ScAlNAs (P3m1)

This crystal was built from GaAlNAs (P3m1; itself made from AlAs by substitution) by replacing Ga by Sc.

How was it computed?
The DFT code relaxed the cell in PBEsol, with the DFT code's soft PAW datasets, plane waves to 420 eV, Gaussian smearing of 0.1 eV. That geometry also served for the hybrid HSE06. A copy was also relaxed with the machine-learned potential MACE-MPA-0.

Computing times, on virtual CPUs of a shared Intel Xeon (Granite Rapids) server
Method | k-points | One run
PBEsol | 13×13×7 | 52 s on 1 CPU
r2SCAN | 13×13×7 | 74 s on 1 CPU
HSE06 | 7×7×4 | 2.4 min on 1 CPU
MACE-MPA-0 | n/a | under 1 s on 1 CPU
One run is the wall time to compute the 4-atom cell from scratch, at fixed geometry with those k-points, plus any analysis of its bands, orbitals and charges, which differs between methods.

The HSE06 k-mesh misses a band edge, which was reached by a step of 0.11 eV along the PBEsol bands.

Where are the atoms?
data_ScAlNAs
_symmetry_space_group_name_H-M 'P3m1'
_symmetry_Int_Tables_number 156
_cell_length_a 3.756
_cell_length_b 3.756
_cell_length_c 5.822
_cell_angle_alpha 90
_cell_angle_beta 90
_cell_angle_gamma 120
loop_
_atom_site_label
_atom_site_fract_x
_atom_site_fract_y
_atom_site_fract_z
N1 0.6667 0.3333 0.8793
Al1 0.6667 0.3333 0.5571
Sc1 0.3333 0.6667 0.9239
As1 0.3333 0.6667 0.3917

What does the calculation predict?
Band gap (eV): PBEsol gives 0.79, HSE06 gives 1.62
Formation energy (eV/atom): PBEsol gives −1.040, MACE-MPA-0 gives −1.036
Volume per atom (Å³): PBEsol gives 17.78, MACE-MPA-0 gives 18.26
Bulk modulus (GPa): MACE-MPA-0 gives 84
Harmonic-mean electron mass (m_e): PBEsol gives 0.848

In PBEsol the gap is indirect; the valence edge is mainly As p; the conduction edge is mainly Sc d.

What is known of its stability?
At 0 K, PBEsol finds no imaginary vibration at the zone centre, though MACE-MPA-0 finds it unstable, with imaginary vibration in a supercell of 32 atoms (down to 28i cm⁻¹).